Crystal record: Ti4NbC2N3 (R3m)

The starting structure is that of TiN (Fm-3m), with 2/5 of the N replaced by C and 1/5 of the Ti replaced by Nb in one ordered arrangement.

r2SCAN: meta-GGA DFT (VASP), gave the structure
SevenNet-0: machine-learned potential, relaxed for itself

Computing times, on virtual CPUs of a shared Intel Xeon server
Method | k-points | One run
r2SCAN (VASP) | 11×11×11 | 3.6 min on 8 CPUs
SevenNet-0 | n/a | under 1 s on 1 CPU
One run is the wall time to compute the 10-atom cell from scratch, at fixed geometry with those k-points, plus any analysis of its bands, orbitals and charges, which differs between methods.

The formation energy's elemental references include diamond-cubic C. The density of states is a broadened average over interpolated bands, and can be 20% or more from the value at the Fermi level itself.

The crystal is trigonal (R3m). Its primitive cell in extended XYZ format, in Å:
10
Lattice="1.5249 2.6412 0 -1.5249 2.6412 0 0 -1.7608 12.453" pbc="T T T"
C 0 3.522 8.79
C 0 1.761 6.265
N 0 0 11.252
N 0 0 3.62
N 0 3.522 1.214
Ti 0 0 0.013
Ti 0 1.761 9.974
Ti 0 0 7.507
Ti 0 1.761 2.411
Nb 0 3.522 4.992

Property | Method and value
Formation energy (eV/atom) | r2SCAN gives −1.502, SevenNet-0 gives −1.326
Bulk modulus (GPa) | SevenNet-0 gives 290
Density of states within 0.4 eV of E_F (states/eV per atom) | r2SCAN gives 0.37

At 0 K, SevenNet-0 finds no imaginary vibration in a supercell of 40 atoms.